Relaxed structures: BaFeRhP2

Films of BaFeRhP2 with (100) faces were cut to different thicknesses. Each has the bulk's composition, and bare surfaces. The in-plane lattice was held at the bulk's, and all atoms relaxed.

The (100) surface of BaFeRhP2 (I-4m2), 3.8 Å film, spin-polarized, relaxed in r2SCAN:
10
Lattice="3.8751 0 0 0 12.59 0 0 0 14.923" pbc="T T F"
P 1.938 2.399 5.804
Fe 0 3.368 6.397
P 1.938 10.162 6.355
Rh 0 9.186 6.867
Ba 0 0.065 7.047
Ba 1.938 6.36 7.876
Rh 1.938 2.891 8.056
Fe 1.938 9.663 8.526
P 0 3.867 8.568
P 0 8.694 9.119

The (100) surface of BaFeRhP2 (I-4m2), 3.8 Å film, spin-polarized, relaxed in PBEsol:
10
Lattice="3.846 0 0 0 12.3678 0 0 0 14.923" pbc="T T F"
P 1.923 10.067 6.076
P 1.923 2.379 6.177
Rh 0 9.029 6.502
Fe 0 3.266 6.753
Ba 0 12.363 7.197
Ba 1.923 6.179 7.726
Fe 1.923 9.45 8.17
Rh 1.923 2.845 8.421
P 0 8.563 8.746
P 0 3.883 8.847

The (100) surface of BaFeRhP2 (I-4m2), 5.8 Å film, spin-polarized, relaxed in r2SCAN:
15
Lattice="3.8751 0 0 0 12.59 0 0 0 16.846" pbc="T T F"
P 1.938 2.176 6.376
Ba 1.938 6.396 6.365
P 1.938 10.446 6.498
Rh 0 9.314 6.556
Fe 0 3.16 6.67
Rh 1.938 3.33 8.423
P 0 4.567 8.423
P 0 8.061 8.423
Fe 1.938 9.255 8.423
Ba 0 12.527 8.423
Fe 0 3.16 10.176
Rh 0 9.314 10.29
P 1.938 10.446 10.348
P 1.938 2.176 10.47
Ba 1.938 6.396 10.481

The (100) surface of BaFeRhP2 (I-4m2), 5.8 Å film, spin-polarized, relaxed in PBEsol:
15
Lattice="3.846 0 0 0 12.3678 0 0 0 16.846" pbc="T T F"
P 1.923 2.348 6.246
Ba 1.923 6.089 6.383
Fe 0 3.194 6.618
Rh 0 9.15 6.607
P 1.923 10.287 6.618
Rh 1.923 3.221 8.423
P 0 4.405 8.423
P 0 7.848 8.423
Fe 1.923 9.012 8.423
Ba 0 12.32 8.423
Fe 0 3.194 10.228
Rh 0 9.15 10.239
P 1.923 10.287 10.228
Ba 1.923 6.089 10.463
P 1.923 2.348 10.6

The (100) surface of BaFeRhP2 (I-4m2), 7.7 Å film, spin-polarized, relaxed in r2SCAN:
20
Lattice="3.8751 0 0 0 12.59 0 0 0 18.769" pbc="T T F"
P 1.938 2.351 6.065
Fe 0 3.296 6.505
P 1.938 10.18 6.509
Ba 1.938 6.444 6.561
Rh 0 9.143 6.777
Ba 0 0.028 7.714
Rh 1.938 3.279 8.226
P 0 4.495 8.443
Fe 1.938 9.323 8.625
P 0 8.118 8.78
P 1.938 1.823 9.989
Fe 0 3.028 10.144
P 1.938 10.79 10.326
Rh 0 9.574 10.543
Ba 1.938 6.323 11.055
Rh 1.938 2.848 11.992
Ba 0 0.149 12.208
P 0 3.885 12.26
Fe 1.938 9.591 12.264
P 0 8.646 12.704

The (100) surface of BaFeRhP2 (I-4m2), 7.7 Å film, spin-polarized, relaxed in PBEsol:
20
Lattice="3.846 0 0 0 12.3678 0 0 0 18.769" pbc="T T F"
P 1.923 2.49 6.287
P 1.923 10.149 6.427
Ba 1.923 6.075 6.563
Rh 0 9.023 6.557
Fe 0 3.361 6.758
Ba 0 0.022 7.807
Fe 1.923 9.09 8.385
Rh 1.923 3.166 8.525
P 0 7.917 8.502
P 0 4.362 8.729
P 1.923 10.546 10.04
Rh 0 9.35 10.244
P 1.923 1.733 10.267
Fe 0 2.906 10.384
Ba 1.923 6.206 10.962
Fe 1.923 9.545 12.011
Rh 1.923 2.839 12.212
Ba 0 12.259 12.206
P 0 3.965 12.342
P 0 8.674 12.482
